HfZrPd4In2 (P-6m2)

The starting structure is a calculated one from the Open Quantum Materials Database.

How was it computed?
r2SCAN: meta-GGA DFT (our DFT code), gave the structure
HSE06: hybrid DFT (our DFT code), at the r2SCAN geometry
PBEsol: plane-wave DFT (our DFT code), relaxed for itself
PET-MAD-S 1.6: machine-learned potential, relaxed for itself

Computing times, on virtual CPUs of a shared AMD EPYC server
Method | k-points | One run
r2SCAN (our DFT code) | 9×9×4 | 63 s on 1 CPU
r2SCAN (VASP) | 9×9×4 | not given
PBEsol (our DFT code) | 9×9×4 | 45 s on 1 CPU
r2SCAN+D3(BJ)+SOC (our DFT code) | 9×9×4 | 67 s on 2 CPUs
HSE06 (our DFT code) | 9×9×4 | 47 s on 8 CPUs
PET-MAD-S 1.6 | n/a | under 1 s on 1 CPU
One run is the wall time to compute the 8-atom cell from scratch, at fixed geometry with those k-points, plus any analysis of its bands, orbitals and charges, which differs between methods.

HSE06 tends to make a metal's bands too wide and its moments too large, so a GGA is often nearer to measurement. The density of states is a broadened average over interpolated bands, and can be 20% or more from the value at the Fermi level itself.

Where are the atoms?
The crystal is hexagonal (P-6m2). Its primitive cell in extended XYZ format, in Å:
8
Lattice="4.4845 0 0 -2.2423 3.8837 0 0 0 8.4747" pbc="T T T"
Zr 0 2.589 4.237
Pd 0 0 2.862
Pd 0 0 5.613
Pd 0 2.589 1.356
Pd 0 2.589 7.119
In 2.242 1.295 2.117
In 2.242 1.295 6.357
Hf 0 0 0

What does the calculation predict?
Property | Method and value
Formation energy (eV/atom) | r2SCAN gives −0.683, PBEsol gives −0.654, PET-MAD-S 1.6 gives −0.697
Volume per atom (Å³) | r2SCAN gives 18.45, PBEsol gives 18.08, PET-MAD-S 1.6 gives 18.33
Bulk modulus (GPa) | PBEsol gives 155, PET-MAD-S 1.6 gives 138
Density of states at E_F (states/eV per atom) | r2SCAN gives 0.56, HSE06 gives 0.49, PBEsol gives 0.59
Shear modulus (GPa) | PBEsol gives 44, PET-MAD-S 1.6 gives 44
Debye temperature from elasticity (K) | PBEsol gives 261, PET-MAD-S 1.6 gives 261

It has no band gap in r2SCAN. It has none in HSE06 either.

What is known of its stability?
At 0 K, PBEsol finds no imaginary vibration at the zone centre.